Computed properties of Cs6O2BrI (P4/mmm)

This crystal was modelled from K6O2BrI (P4/mmm; itself made from K3OI by substitution) by replacing K by Cs.

The geometry is from PBE (VASP, 520 eV cutoff) under symmetry constraints. Single-point runs followed with G0W0@PBE (VASP). Values from the machine-learned potential SevenNet-0 follow a separate relaxation.

Computing times, on virtual CPUs of a shared server
Method | k-points | One run
PBE (VASP) | 4×4×2 | not given
r2SCAN (VASP) | 4×4×2 | not given
HSE06@PBE (GPAW) | 2×2×1 | 1.8 min on 4 CPUs
G0W0@PBE (VASP) | 2×2×1 | not given
SevenNet-0 | n/a | under 1 s on 1 CPU
One run is the wall time to compute the 10-atom cell from scratch, at fixed geometry with those k-points, plus any analysis of its bands, orbitals and charges, which differs between methods.

A machine-learned potential finds that this structure, once disturbed, distorts and gains at least 10 meV per atom. The G0W0@PBE gap is rough, as its k-mesh is coarse. Spin-orbit coupling is left out of the properties listed below, though the crystal holds I. The formation energy's elemental references include the Br2 molecule and the I2 molecule.

The crystal is tetragonal (P4/mmm). Its primitive cell in extended XYZ format, in Å:
10
Lattice="5.9304 0 0 0 5.9304 0 0 0 11.8583" pbc="T T T"
O 0 0 8.912
O 0 0 2.946
Cs 0 0 0
Cs 0 2.965 8.958
Cs 2.965 0 8.958
Cs 0 0 5.929
Cs 0 2.965 2.9
Cs 2.965 0 2.9
Br 2.965 2.965 0
I 2.965 2.965 5.929

At 0 K, PBE finds it unstable, with imaginary vibration at the zone centre (down to 63i cm⁻¹).

Property | PBE | G0W0@PBE | SevenNet-0
Band gap (eV) | 0.32 | 1.10 | n/a
Formation energy (eV/atom) | −1.270 | n/a | −1.299
Volume per atom (Å³) | 41.70 | n/a | 40.67
Bulk modulus (GPa) | n/a | n/a | 16

In PBE the gap is direct; the valence edge is mainly O p. In Quantum ESPRESSO, PBE gives a band gap of 0.41 eV. The hybrid HSE06@PBE in the program GPAW disagrees on the band gap, giving 1.64 eV.